Relaxed structures: ZrCo2

In ZrCo2, every Co atom was replaced by Fe, Ni or Zn. Each began in the structure of ZrCo2, and the atoms and the lattice relaxed within its symmetry.

ZrCo2 (Fd-3m), relaxed in mBEEF (VASP):
{"group": "Fd-3m", "origin": 2, "cell": {"a": 6.801}, "sites": [["Co", "16c", 0, 0, 0], ["Zr", "8b", 0.125, 0.125, 0.625]]}

ZrFe2 (Fd-3m), spin-polarized, relaxed in mBEEF (VASP):
{"group": "Fd-3m", "origin": 2, "cell": {"a": 7.043}, "sites": [["Fe", "16c", 0, 0, 0], ["Zr", "8b", 0.125, 0.125, 0.625]]}

ZrNi2 (Fd-3m), relaxed in mBEEF (VASP):
{"group": "Fd-3m", "origin": 2, "cell": {"a": 6.885}, "sites": [["Ni", "16c", 0, 0, 0], ["Zr", "8b", 0.125, 0.125, 0.625]]}

ZrZn2 (Fd-3m), relaxed in mBEEF (VASP):
{"group": "Fd-3m", "origin": 2, "cell": {"a": 7.362}, "sites": [["Zn", "16c", 0, 0, 0], ["Zr", "8b", 0.125, 0.125, 0.625]]}

ZrZn2 (Fd-3m), held on the lattice of ZrCo2, relaxed in r2SCAN (VASP):
{"group": "Fd-3m", "origin": 2, "cell": {"a": 6.838}, "sites": [["Zn", "16c", 0, 0, 0], ["Zr", "8b", 0.125, 0.125, 0.625]]}

ZrZn2 (Fd-3m), held on the lattice of ZrCo2, relaxed in PBEsol (VASP):
{"group": "Fd-3m", "origin": 2, "cell": {"a": 6.798}, "sites": [["Zn", "16c", 0, 0, 0], ["Zr", "8b", 0.125, 0.125, 0.625]]}

ZrZn2 (Fd-3m), held on the lattice of ZrCo2, relaxed in mBEEF (VASP):
{"group": "Fd-3m", "origin": 2, "cell": {"a": 6.801}, "sites": [["Zn", "16c", 0, 0, 0], ["Zr", "8b", 0.125, 0.125, 0.625]]}
